Relaxed structures from a DFT study of interstitial Zn in Al2O3 (R-3c)

They can include metastable forms and reference structures, such as a clean host or a free molecule. Learned potentials proposed many of the starting structures, and made any amorphous part.

A periodic cell (Al76O114Zn), relaxed in r2SCAN:
191
Lattice="7.1392 9.6176 4.3319 11.8987 -1.3739 -4.3319 -4.7595 10.9915 -4.3319" pbc="T T T"
O 7.878 8.111 -7.581
O 5.479 9.565 -7.554
O 8.121 10.94 -7.586
Al 7.14 9.591 -6.744
Al 7.137 6.852 -6.256
Al 4.791 10.911 -6.26
Al 9.525 10.989 -6.264
O 8.772 4.209 -5.456
O 10.993 5.54 -5.493
O 6.209 5.487 -5.412
O 4.029 6.757 -5.421
O 8.797 6.767 -5.413
O 6.424 8.328 -5.4
O 1.651 8.353 -5.422
O 11.179 8.371 -5.426
O 3.832 9.596 -5.41
O 8.604 9.616 -5.421
O 6.42 10.838 -5.371
O 1.642 10.876 -5.419
O 11.17 10.888 -5.421
O 8.776 12.475 -5.427
O 10.968 13.741 -5.419
O 8.777 14.998 -5.417
O 4.013 12.386 -5.324
O 6.185 13.752 -5.347
Al 11.988 4.264 -4.563
Al 0.001 8.247 -4.589
Al 4.767 8.236 -4.573
Al 9.532 8.285 -4.579
Al 7.138 12.354 -4.568
Al 11.891 12.369 -4.577
Al 9.507 16.485 -4.58
Al 7.075 4.111 -4.534
Al 2.339 12.343 -4.542
Al 11.966 1.315 -4.058
Zn 9.721 2.889 -4.127
Al 4.725 5.522 -4.097
Al 9.528 5.62 -4.08
Al -2.376 9.62 -4.1
Al 2.383 9.608 -4.097
Al 7.141 9.612 -4.087
Al 11.902 9.624 -4.092
Al 9.512 13.739 -4.099
Al 11.89 17.797 -4.094
Al 4.764 13.739 -3.944
O 8.071 -0.011 -3.252
O 12.615 2.875 -3.259
O 10.692 4.565 -3.269
O 3.085 5.396 -3.26
O 7.868 5.378 -3.253
O 0.736 6.989 -3.268
O 5.488 6.989 -3.251
O 10.264 7.079 -3.259
O 3.307 8.241 -3.254
O -1.453 8.258 -3.275
O 0.733 9.512 -3.26
O 10.251 9.543 -3.26
O -1.628 11.093 -3.259
O 12.623 11.104 -3.254
O 10.437 12.371 -3.257
O 7.868 13.623 -3.25
O 12.624 13.622 -3.254
O 10.243 15.219 -3.255
O 15.02 15.212 -3.25
O 12.828 16.442 -3.256
O 8.06 16.485 -3.251
O 10.237 17.733 -3.253
O 10.45 0.88 -3.215
O 5.581 4.19 -3.225
O 12.798 5.462 -3.238
O 8.063 8.251 -3.248
O 12.837 8.26 -3.248
O 5.487 9.502 -3.246
O 3.09 11.087 -3.231
O 7.871 11.103 -3.245
O 0.913 12.365 -3.237
O 5.685 12.351 -3.217
O -1.653 13.633 -3.248
O 3.097 13.618 -3.214
O 5.488 15.239 -3.221
O 7.494 2.833 -3.146
Al 4.745 2.749 -2.408
Al 14.271 2.76 -2.412
Al -2.356 6.889 -2.425
Al 2.379 6.882 -2.416
Al 7.141 6.875 -2.411
Al 11.924 6.867 -2.42
Al 0.001 10.992 -2.406
Al 4.75 10.972 -2.405
Al 9.521 11.001 -2.41
Al 14.261 10.986 -2.404
Al 2.37 15.125 -2.405
Al 7.155 15.116 -2.409
Al 11.892 15.097 -2.409
Al 9.516 19.227 -2.413
Al 9.352 2.679 -2.075
Al 0.02 8.273 -1.955
Al 4.75 -0.004 -1.935
Al 2.378 4.129 -1.93
Al 7.059 4.131 -1.905
Al 11.879 4.132 -1.925
Al 4.769 8.246 -1.931
Al 14.294 8.246 -1.924
Al 9.529 8.259 -1.932
Al 2.366 12.363 -1.913
Al 7.15 12.353 -1.926
Al 11.89 12.365 -1.934
Al -0.001 16.484 -1.928
Al 4.762 16.504 -1.924
Al 9.519 16.486 -1.935
O 4.021 1.481 -1.088
O 1.457 2.75 -1.077
O 4.012 4.014 -1.072
O -0.722 4.073 -1.146
O 1.683 5.63 -1.099
O 6.401 5.622 -1.077
O 15.926 5.597 -1.085
O 3.858 6.876 -1.085
O 8.603 6.868 -1.095
O 13.368 6.886 -1.074
O 6.417 8.134 -1.087
O 11.175 8.139 -1.088
O 15.943 8.118 -1.085
O 1.673 8.155 -1.107
O 4.036 9.731 -1.084
O 8.792 9.732 -1.091
O 13.554 9.731 -1.077
O 1.458 10.997 -1.077
O 6.221 10.986 -1.085
O 10.972 10.995 -1.088
O 15.769 10.986 -1.114
O 4.03 12.247 -1.1
O 13.538 12.248 -1.105
O 8.792 12.256 -1.085
O 11.158 13.85 -1.095
O 1.643 13.855 -1.083
O 6.419 13.851 -1.106
O 3.832 15.119 -1.105
O 8.597 15.112 -1.089
O 1.651 16.373 -1.083
O 6.415 16.378 -1.089
O 4.031 17.973 -1.085
O 6.218 19.233 -1.096
O 6.173 2.75 -1.025
O 8.715 4.006 -0.994
O 11.183 5.625 -1.05
Al 4.762 13.741 -0.337
Al 2.397 1.357 -0.246
Al 4.76 5.491 -0.236
Al 9.516 5.51 -0.231
Al 2.383 9.629 -0.239
Al 7.147 9.618 -0.249
Al 11.883 9.612 -0.245
Al 16.704 9.553 -0.223
Al 9.517 13.738 -0.243
Al 2.387 17.857 -0.24
Al 4.748 2.753 0.248
Al 2.463 6.908 0.235
Al 7.138 6.875 0.239
Al 11.901 6.873 0.236
Al 4.767 10.979 0.232
Al 9.523 10.99 0.234
Al 2.368 15.117 0.232
Al 7.149 15.122 0.229
Al 14.229 10.965 0.263
O 5.505 12.479 1.033
O 3.289 13.721 1.032
O 5.474 15.01 1.025
O 5.489 4.236 1.089
O 3.321 5.496 1.079
O 8.058 5.508 1.089
O 5.493 6.76 1.084
O 10.246 6.761 1.084
O 12.625 8.35 1.082
O 3.153 8.388 1.075
O 7.873 8.354 1.073
O 5.694 9.617 1.075
O 10.423 9.606 1.073
O 3.118 10.894 1.08
O 7.88 10.877 1.068
O 12.57 10.853 1.078
O 10.234 12.479 1.084
O 8.054 13.74 1.078
Al 4.782 8.249 1.927
Al 9.518 8.242 1.92
Al 7.153 12.349 1.917
Al 4.74 13.726 2.185
Al 7.15 9.606 2.391
O 6.228 8.226 3.234
O 8.794 9.499 3.241
O 6.433 11.095 3.202

A periodic cell (Al76O114Zn, charge -2), relaxed in r2SCAN:
191
Lattice="7.1392 9.6176 4.3319 11.8987 -1.3739 -4.3319 -4.7595 10.9915 -4.3319" pbc="T T T"
O 7.856 8.121 -7.582
O 5.474 9.748 -7.578
O 8.086 10.939 -7.584
Al 7.127 9.612 -6.744
Al 9.537 13.482 -6.464
Al 7.132 6.879 -6.264
Al 4.72 11.007 -6.255
Al 9.589 10.854 -6.214
O 8.74 4.237 -5.444
O 6.212 5.504 -5.42
O 10.93 5.487 -5.432
O 4.036 6.776 -5.428
O 8.773 6.753 -5.417
O 11.173 8.309 -5.397
O 1.644 8.354 -5.424
O 6.4 8.366 -5.426
O 3.824 9.623 -5.428
O 8.586 9.566 -5.405
O 11.234 10.799 -5.366
O 1.628 10.865 -5.42
O 6.402 10.897 -5.426
O 3.957 12.466 -5.398
O 11.035 13.75 -5.366
O 8.811 14.967 -5.31
O 5.952 13.906 -5.222
O 9.068 12.255 -5.137
Al 7.167 12.486 -4.802
Al 11.662 3.993 -4.68
Al 7.122 4.119 -4.569
Al -0.006 8.236 -4.577
Al 9.515 8.217 -4.559
Al 4.757 8.257 -4.587
Al 2.342 12.353 -4.57
Al 9.525 16.476 -4.575
Al 11.909 12.337 -4.546
Al 4.766 5.513 -4.113
Al 9.477 5.495 -4.088
Al -2.39 9.588 -4.095
Al 2.372 9.619 -4.106
Al 11.905 9.584 -4.08
Al 7.141 9.651 -4.088
Al 11.892 17.886 -4.099
Al 4.695 13.736 -3.991
Al 9.551 13.723 -3.973
Al 11.843 1.482 -3.724
O 8.023 -0.013 -3.26
O 5.664 4.131 -3.258
O 3.12 5.404 -3.324
O 7.833 5.4 -3.263
O 0.725 6.981 -3.272
O 5.494 6.999 -3.276
O -1.464 8.221 -3.257
O 8.058 8.242 -3.251
O 3.299 8.262 -3.28
O 0.732 9.485 -3.253
O 5.479 9.514 -3.269
O 3.097 11.092 -3.257
O 0.938 12.335 -3.255
O 7.848 13.623 -3.277
O 14.987 15.231 -3.261
O 10.114 1.28 -3.219
O 7.821 2.869 -3.243
O 10.359 4.112 -3.228
O 12.623 5.341 -3.224
O 10.234 6.963 -3.246
O 12.809 8.223 -3.238
O 10.247 9.491 -3.242
O -1.642 10.979 -3.215
O 7.858 11.07 -3.212
O 12.629 11.082 -3.237
O 5.641 12.358 -3.229
O 10.499 12.37 -3.161
O 3.059 13.633 -3.227
O 12.646 13.626 -3.235
O 10.264 15.232 -3.217
O 5.441 15.254 -3.194
O 8.055 16.493 -3.244
O 12.814 16.501 -3.248
O 10.24 17.754 -3.249
O -1.5 13.347 -3.132
Al 4.762 2.734 -2.402
Al 11.894 6.819 -2.403
Al -2.404 6.863 -2.428
Al 2.406 6.891 -2.437
Al 7.129 6.887 -2.409
Al 0.018 10.958 -2.405
Al 4.745 10.995 -2.417
Al 9.51 10.981 -2.409
Al 14.254 10.969 -2.407
Al 2.348 15.137 -2.409
Al 7.12 15.115 -2.421
Al 11.915 15.117 -2.409
Al 9.5 19.232 -2.418
Al 9.425 2.791 -2.314
O 12.295 2.204 -2.144
Al 2.439 4.122 -2.101
Al 7.116 12.341 -2.002
Al 16.542 12.362 -2.027
Al 4.744 -0.006 -1.93
Al 11.902 4.027 -1.894
Al 7.071 4.153 -1.921
Al -0.004 8.215 -1.927
Al 9.517 8.243 -1.922
Al 14.276 8.238 -1.929
Al 4.777 8.27 -1.948
Al 2.358 12.361 -1.927
Al 11.9 12.358 -1.903
Al -0.015 16.526 -1.947
Al 4.745 16.494 -1.926
Al 9.518 16.496 -1.934
O -0.898 4.072 -1.368
O 1.584 2.707 -1.25
O 1.688 5.662 -1.237
O 3.86 6.923 -1.155
O 4.034 1.473 -1.093
O 6.192 2.746 -1.08
O 4.049 4.034 -1.123
O 8.655 4.061 -1.06
O 11.163 5.59 -1.075
O 6.388 5.651 -1.096
O 8.599 6.874 -1.083
O 13.359 6.859 -1.08
O 1.644 8.141 -1.08
O 11.164 8.118 -1.084
O 6.427 8.165 -1.107
O 15.927 8.155 -1.084
O 4.03 9.737 -1.098
O 8.796 9.726 -1.073
O 13.53 9.716 -1.086
O 1.474 10.963 -1.087
O 6.203 10.987 -1.098
O 10.977 10.972 -1.077
O 15.691 10.989 -1.104
O 13.533 12.249 -1.075
O 4.001 12.257 -1.106
O 8.782 12.253 -1.116
O 1.63 13.845 -1.083
O 6.408 13.851 -1.121
O 11.181 13.867 -1.099
O 3.803 15.114 -1.098
O 8.59 15.118 -1.118
O 1.635 16.386 -1.082
O 6.409 16.383 -1.095
O 4.019 17.972 -1.081
O 6.214 19.222 -1.093
O 15.949 5.641 -1.048
Al 16.663 9.649 -0.257
Al 4.756 13.733 -0.289
Al 9.509 13.742 -0.316
Al 2.376 1.37 -0.227
Al 9.504 5.475 -0.242
Al 4.754 5.571 -0.239
Al 2.389 9.62 -0.24
Al 7.136 9.642 -0.236
Al 11.886 9.605 -0.241
Al 2.36 17.874 -0.249
Zn 1.707 4.3 0.224
Al 7.179 6.904 0.237
Al 11.886 6.856 0.233
Al 4.752 10.992 0.22
Al 9.506 10.997 0.234
Al 14.268 10.988 0.24
Al 2.362 15.121 0.223
Al 7.119 15.105 0.222
Al 4.749 2.748 0.255
Al 2.367 6.914 0.252
O 5.449 12.468 1.007
O 10.296 12.488 1.002
O 8.073 13.736 1.018
O 5.423 15.038 0.982
O 5.476 4.248 1.074
O 8.052 5.512 1.09
O 3.524 5.855 1.076
O 5.625 6.839 1.108
O 10.237 6.769 1.08
O 12.61 8.346 1.077
O 3.109 8.418 1.075
O 7.89 8.389 1.077
O 5.679 9.636 1.081
O 10.437 9.624 1.083
O 3.096 10.893 1.07
O 7.853 10.901 1.072
O 12.625 10.871 1.081
O 3.252 13.73 1.058
Al 4.773 8.248 1.911
Al 9.514 8.254 1.925
Al 7.103 12.398 1.974
Al 7.14 9.661 2.418
O 6.226 8.281 3.265
O 8.797 9.499 3.253
O 6.411 11.138 3.265

A periodic cell (Al76O114Zn, charge -1, atomic moments summing to 0.7 μB), relaxed in r2SCAN:
191
Lattice="7.1392 9.6176 4.3319 11.8987 -1.3739 -4.3319 -4.7595 10.9915 -4.3319" pbc="T T T"
O 7.865 8.124 -7.581
O 5.481 9.744 -7.577
O 8.09 10.946 -7.589
Al 7.135 9.612 -6.742
Al 9.482 13.533 -6.404
Al 7.142 6.88 -6.26
Al 4.727 11.005 -6.251
Al 9.581 10.879 -6.22
O 8.769 4.235 -5.425
O 6.224 5.503 -5.416
O 10.951 5.501 -5.432
O 4.043 6.776 -5.426
O 8.784 6.753 -5.415
O 11.176 8.326 -5.404
O 1.651 8.357 -5.422
O 6.408 8.368 -5.423
O 3.831 9.623 -5.423
O 8.594 9.575 -5.409
O 11.229 10.823 -5.382
O 1.635 10.871 -5.416
O 6.41 10.903 -5.432
O 3.965 12.469 -5.398
O 11.019 13.75 -5.365
O 8.807 14.972 -5.326
O 5.973 13.887 -5.225
O 9.044 12.27 -5.129
Al 7.168 12.483 -4.805
Al 11.769 4.077 -4.663
Al 7.135 4.12 -4.567
Al 0 8.24 -4.579
Al 9.52 8.221 -4.561
Al 4.766 8.259 -4.583
Al 2.348 12.358 -4.567
Al 9.526 16.48 -4.568
Al 11.917 12.345 -4.545
Al 4.776 5.513 -4.114
Al 9.497 5.487 -4.085
Al -2.382 9.595 -4.093
Al 2.379 9.625 -4.103
Al 11.91 9.594 -4.082
Al 7.146 9.652 -4.084
Al 11.898 17.879 -4.093
Al 4.703 13.735 -3.991
Al 9.553 13.716 -3.936
Al 11.842 1.461 -3.787
O 8.034 -0.013 -3.256
O 3.124 5.408 -3.327
O 7.849 5.395 -3.257
O 0.732 6.987 -3.274
O 5.497 6.996 -3.267
O -1.457 8.231 -3.253
O 3.307 8.264 -3.274
O 0.736 9.494 -3.252
O 5.485 9.515 -3.263
O 7.849 13.629 -3.271
O 14.999 15.229 -3.253
O 10.245 17.752 -3.25
O 10.133 1.28 -3.221
O 7.832 2.869 -3.24
O 5.667 4.132 -3.249
O 10.416 4.093 -3.235
O 12.627 5.336 -3.248
O 10.244 6.96 -3.246
O 8.064 8.243 -3.25
O 12.819 8.224 -3.242
O 10.253 9.492 -3.245
O -1.633 11.025 -3.23
O 3.099 11.1 -3.249
O 7.861 11.072 -3.209
O 12.641 11.085 -3.239
O 0.93 12.347 -3.249
O 5.645 12.358 -3.224
O 10.505 12.364 -3.159
O -1.56 13.455 -3.162
O 3.064 13.635 -3.225
O 12.651 13.627 -3.236
O 10.267 15.232 -3.216
O 5.443 15.254 -3.196
O 8.058 16.491 -3.247
O 12.821 16.498 -3.249
Al 4.768 2.73 -2.406
Al 11.9 6.827 -2.405
Al -2.392 6.868 -2.42
Al 2.406 6.899 -2.447
Al 7.138 6.886 -2.408
Al 0.023 10.966 -2.401
Al 4.751 10.995 -2.409
Al 9.513 10.975 -2.407
Al 14.273 10.977 -2.404
Al 2.354 15.136 -2.401
Al 7.119 15.118 -2.416
Al 11.924 15.118 -2.408
Al 9.507 19.233 -2.415
Al 9.436 2.784 -2.32
O 12.322 2.237 -2.203
Al 2.44 4.121 -2.153
Al 7.117 12.341 -1.999
Al 16.595 12.361 -1.983
Al 4.751 -0.007 -1.929
Al 11.874 4.043 -1.872
Al 7.084 4.15 -1.921
Al 0.002 8.234 -1.934
Al 9.521 8.239 -1.92
Al 14.278 8.24 -1.925
Al 4.779 8.267 -1.941
Al 2.37 12.366 -1.92
Al 11.912 12.353 -1.902
Al -0.016 16.513 -1.944
Al 4.747 16.494 -1.922
Al 9.525 16.5 -1.93
O 1.6 2.704 -1.255
O -0.833 4.041 -1.242
O 1.676 5.662 -1.246
O 4.038 1.477 -1.086
O 6.188 2.754 -1.077
O 4.01 4.037 -1.103
O 8.675 4.057 -1.064
O 6.388 5.642 -1.093
O 11.163 5.592 -1.077
O 15.941 5.628 -1.063
O 3.852 6.913 -1.133
O 8.596 6.873 -1.08
O 13.36 6.853 -1.087
O 1.651 8.146 -1.082
O 11.17 8.117 -1.084
O 15.931 8.147 -1.082
O 6.424 8.158 -1.095
O 4.034 9.736 -1.092
O 8.8 9.722 -1.071
O 13.54 9.718 -1.084
O 1.475 10.974 -1.084
O 6.208 10.99 -1.086
O 10.983 10.97 -1.077
O 15.711 10.987 -1.094
O 4.012 12.258 -1.088
O 8.786 12.252 -1.117
O 13.546 12.25 -1.071
O 1.641 13.849 -1.078
O 6.411 13.852 -1.109
O 11.19 13.865 -1.102
O 3.816 15.116 -1.084
O 8.595 15.12 -1.118
O 1.638 16.385 -1.082
O 6.41 16.383 -1.089
O 4.025 17.972 -1.078
O 6.217 19.225 -1.089
Al 4.763 13.737 -0.266
Al 9.518 13.739 -0.341
Al 2.382 1.349 -0.237
Al 9.5 5.482 -0.236
Al 4.759 5.556 -0.24
Al 2.394 9.629 -0.24
Al 7.14 9.639 -0.234
Al 11.894 9.603 -0.241
Al 16.664 9.637 -0.248
Al 2.369 17.869 -0.245
Zn 1.81 4.251 0.171
Al 2.383 6.931 0.241
Al 7.16 6.898 0.242
Al 11.888 6.859 0.236
Al 4.764 10.998 0.23
Al 9.514 10.991 0.23
Al 14.275 10.987 0.242
Al 2.377 15.118 0.234
Al 7.129 15.111 0.22
Al 4.76 2.743 0.257
O 5.473 12.474 1.045
O 10.304 12.487 0.993
O 8.074 13.734 1.02
O 5.459 15.023 1.029
O 5.475 4.244 1.077
O 8.046 5.513 1.093
O 3.44 5.72 1.061
O 5.564 6.813 1.096
O 10.239 6.767 1.08
O 12.617 8.345 1.078
O 3.119 8.399 1.08
O 7.879 8.378 1.083
O 5.684 9.637 1.091
O 10.441 9.622 1.086
O 3.107 10.887 1.078
O 7.862 10.895 1.077
O 12.63 10.87 1.084
O 3.281 13.736 1.076
Al 9.515 8.249 1.923
Al 4.776 8.257 1.924
Al 7.122 12.387 1.97
Al 7.143 9.651 2.419
O 6.224 8.269 3.261
O 8.797 9.493 3.251
O 6.429 11.135 3.282

A periodic cell (Al76O114Zn, charge +1, atomic moments summing to 0.8 μB), relaxed in r2SCAN:
191
Lattice="7.1392 9.6176 4.3319 11.8987 -1.3739 -4.3319 -4.7595 10.9915 -4.3319" pbc="T T T"
O 7.876 8.115 -7.575
O 5.489 9.645 -7.569
O 8.099 10.952 -7.578
Al 7.148 9.594 -6.732
Al 7.134 6.861 -6.257
Al 9.526 10.987 -6.257
Al 4.779 10.941 -6.248
O 8.767 4.187 -5.438
O 6.204 5.497 -5.416
O 10.973 5.513 -5.444
O 4.027 6.76 -5.412
O 8.792 6.752 -5.408
O 6.417 8.342 -5.405
O 1.652 8.356 -5.415
O 11.172 8.36 -5.416
O 3.836 9.608 -5.41
O 8.601 9.614 -5.415
O 1.651 10.882 -5.42
O 6.419 10.862 -5.388
O 11.17 10.881 -5.418
O 8.787 12.475 -5.42
O 10.973 13.739 -5.415
O 8.796 15.004 -5.41
O 4.044 12.43 -5.332
O 6.246 13.77 -5.334
Al 7.049 4.125 -4.56
Al 11.947 4.198 -4.561
Al 0.003 8.249 -4.577
Al 4.763 8.24 -4.567
Al 9.525 8.269 -4.573
Al 7.161 12.35 -4.55
Al 2.356 12.352 -4.55
Al 11.891 12.365 -4.576
Al 9.519 16.49 -4.568
Zn 9.519 2.755 -4.179
Al 11.975 1.323 -4.073
Al 4.722 5.518 -4.088
Al 9.525 5.59 -4.074
Al -2.376 9.618 -4.094
Al 2.38 9.612 -4.089
Al 7.14 9.609 -4.085
Al 11.896 9.619 -4.093
Al 9.522 13.741 -4.089
Al 11.897 17.817 -4.088
Al 4.759 13.739 -3.902
O 8.073 0.004 -3.251
O 12.616 2.867 -3.251
O 7.868 5.369 -3.252
O -1.454 8.253 -3.257
O 0.731 9.508 -3.251
O 10.247 9.522 -3.252
O -1.637 11.095 -3.252
O 12.617 11.101 -3.256
O 10.437 12.366 -3.251
O 10.386 1.047 -3.224
O 7.609 2.844 -3.227
O 5.609 4.162 -3.238
O 10.562 4.354 -3.232
O 3.084 5.39 -3.249
O 12.702 5.427 -3.237
O 0.728 6.986 -3.249
O 5.486 6.983 -3.247
O 10.263 7.035 -3.247
O 3.303 8.243 -3.246
O 8.063 8.239 -3.249
O 12.831 8.258 -3.244
O 5.488 9.501 -3.246
O 3.099 11.095 -3.239
O 7.871 11.097 -3.242
O 0.916 12.364 -3.243
O 5.691 12.352 -3.212
O -1.655 13.628 -3.249
O 3.092 13.624 -3.212
O 7.878 13.622 -3.239
O 12.623 13.623 -3.249
O 5.494 15.239 -3.212
O 10.247 15.224 -3.247
O 15.015 15.209 -3.242
O 8.065 16.488 -3.246
O 12.827 16.462 -3.248
O 10.246 17.744 -3.247
Al 4.736 2.752 -2.4
Al 14.28 2.75 -2.405
Al -2.365 6.894 -2.419
Al 2.376 6.879 -2.405
Al 7.136 6.869 -2.405
Al 11.915 6.887 -2.401
Al -0.001 10.988 -2.406
Al 4.752 10.968 -2.402
Al 9.521 10.992 -2.405
Al 14.249 10.99 -2.419
Al 2.364 15.129 -2.401
Al 7.162 15.117 -2.402
Al 11.892 15.104 -2.406
Al 9.519 19.23 -2.405
Al 9.518 2.737 -2.017
Al 4.752 -0.005 -1.926
Al 2.376 4.13 -1.925
Al 7.092 4.126 -1.917
Al 11.928 4.16 -1.918
Al 4.762 8.238 -1.924
Al 14.288 8.242 -1.925
Al 0.009 8.258 -1.936
Al 9.519 8.251 -1.925
Al 2.361 12.359 -1.914
Al 7.153 12.35 -1.914
Al 11.881 12.364 -1.935
Al -0.005 16.487 -1.924
Al 4.764 16.506 -1.915
Al 9.521 16.49 -1.925
O 4.026 1.483 -1.083
O 1.452 2.749 -1.076
O 6.199 2.747 -1.057
O 4.017 4.01 -1.074
O -0.758 4.051 -1.104
O 1.66 5.617 -1.085
O 6.405 5.61 -1.078
O 11.179 5.622 -1.058
O 15.929 5.602 -1.08
O 3.842 6.871 -1.08
O 8.599 6.866 -1.089
O 13.364 6.88 -1.074
O 1.656 8.141 -1.086
O 6.412 8.128 -1.083
O 11.17 8.136 -1.083
O 15.935 8.119 -1.084
O 4.031 9.726 -1.079
O 8.789 9.728 -1.086
O 13.554 9.732 -1.077
O 1.456 10.991 -1.076
O 6.219 10.982 -1.08
O 10.971 10.99 -1.084
O 15.786 10.996 -1.103
O 4.027 12.245 -1.102
O 13.536 12.241 -1.111
O 8.791 12.252 -1.076
O 11.159 13.85 -1.086
O 1.643 13.853 -1.08
O 6.419 13.851 -1.101
O 3.832 15.12 -1.102
O 8.598 15.113 -1.08
O 1.649 16.376 -1.079
O 6.417 16.38 -1.08
O 4.031 17.974 -1.077
O 6.218 19.234 -1.087
O 8.749 4.014 -1.002
Al 4.759 13.739 -0.353
Al 2.399 1.356 -0.241
Al 4.756 5.493 -0.236
Al 9.521 5.519 -0.22
Al 16.698 9.539 -0.227
Al 2.379 9.621 -0.238
Al 7.143 9.61 -0.244
Al 11.873 9.608 -0.241
Al 9.516 13.735 -0.238
Al 2.384 17.859 -0.238
Al 4.753 2.75 0.247
Al 2.419 6.89 0.244
Al 7.135 6.87 0.242
Al 11.904 6.873 0.247
Al 4.763 10.974 0.232
Al 9.518 10.987 0.239
Al 2.363 15.118 0.232
Al 7.152 15.124 0.232
Al 14.195 10.948 0.258
O 5.509 12.477 1.032
O 3.292 13.72 1.032
O 5.477 15.018 1.032
O 5.485 4.235 1.086
O 3.307 5.496 1.085
O 8.061 5.505 1.092
O 5.489 6.756 1.085
O 10.249 6.762 1.089
O 3.128 8.373 1.083
O 7.869 8.35 1.081
O 12.63 8.357 1.083
O 5.687 9.615 1.084
O 10.427 9.608 1.08
O 3.118 10.894 1.09
O 7.874 10.871 1.076
O 12.574 10.865 1.085
O 10.229 12.478 1.088
O 8.044 13.74 1.09
Al 4.771 8.241 1.927
Al 9.517 8.244 1.926
Al 7.154 12.34 1.914
Al 4.759 13.738 2.149
Al 7.148 9.602 2.398
O 6.223 8.234 3.246
O 8.793 9.501 3.248
O 6.427 11.098 3.223

A periodic cell (Al32O48Zn, charge +2), relaxed in HSE06:
81
Lattice="-4.7595 -8.2436 0 -9.5189 0 0 -4.7595 -2.7479 -8.6638" pbc="T T T"
Al -14.285 -8.244 -8.433
Al -11.889 -4.097 -8.434
Al -7.161 -4.096 -8.434
Al -9.525 -8.226 -8.247
O -13.523 -6.737 -7.658
O -6.237 -5.508 -7.659
O -13.573 -4.186 -7.658
O -13.362 -9.595 -7.569
O -15.924 -8.337 -7.563
O -10.986 -5.469 -7.564
O -8.792 -4.218 -7.568
O -11.182 -2.622 -7.569
O -6.425 -2.628 -7.565
O -8.587 -9.603 -7.531
O -11.187 -8.349 -7.53
O -8.803 -6.724 -7.531
Al -11.897 -6.852 -6.742
Al -7.149 -6.858 -6.743
Al -9.526 -2.731 -6.746
Al -4.771 -2.724 -6.744
Al -14.283 -5.476 -6.596
Al -16.663 -9.611 -6.24
Al -11.913 -9.597 -6.24
Al -9.516 -5.473 -6.238
O -15.152 -6.859 -5.468
O -12.659 -5.541 -5.464
O -5.526 -4.038 -5.463
O -15.024 -9.735 -5.405
O -10.253 -9.727 -5.4
O -12.64 -8.091 -5.392
O -7.862 -8.109 -5.399
O -10.458 -6.847 -5.4
O -7.848 -5.6 -5.39
O -10.23 -3.992 -5.406
O -12.848 -2.749 -5.391
O -8.082 -2.71 -5.406
Al -14.288 -8.295 -4.585
Al -9.526 -8.228 -4.57
Al -11.845 -4.073 -4.584
Al -7.204 -4.068 -4.584
Zn -4.77 -5.481 -4.326
Al -11.847 -6.889 -4.067
Al -7.207 -6.883 -4.064
Al -9.526 -2.731 -4.08
Al -4.763 -2.663 -4.066
O -6.204 -8.208 -3.26
O -11.203 -5.359 -3.259
O -8.591 -4.111 -3.25
O -6.411 -2.868 -3.259
O -8.797 -1.231 -3.252
O -10.97 -8.247 -3.245
O -8.821 -6.965 -3.244
O -13.523 -6.917 -3.184
O -6.392 -5.416 -3.183
O -3.897 -4.102 -3.187
O -11.188 -2.848 -3.25
O -4.026 -1.223 -3.244
Al -9.534 -5.484 -2.41
Al -7.137 -1.362 -2.41
Al -2.386 -1.347 -2.409
Al -4.766 -5.478 -2.055
Al -14.281 -8.234 -1.908
Al -9.525 -8.226 -1.904
Al -11.902 -4.099 -1.908
Al -7.153 -4.105 -1.906
O -12.627 -8.33 -1.086
O -7.869 -8.336 -1.081
O -10.259 -6.739 -1.081
O -8.063 -5.489 -1.086
O -10.249 -4.234 -1.119
O -7.865 -2.608 -1.12
O -3.126 -2.621 -1.088
O -10.463 -1.355 -1.118
O -5.688 -1.361 -1.082
O -5.475 -6.771 -0.992
O -12.814 -5.45 -0.99
O -5.527 -4.22 -0.989
Al -9.525 -2.733 -0.404
Al -11.89 -6.863 -0.216
Al -7.16 -6.86 -0.217
Al -4.764 -2.712 -0.218
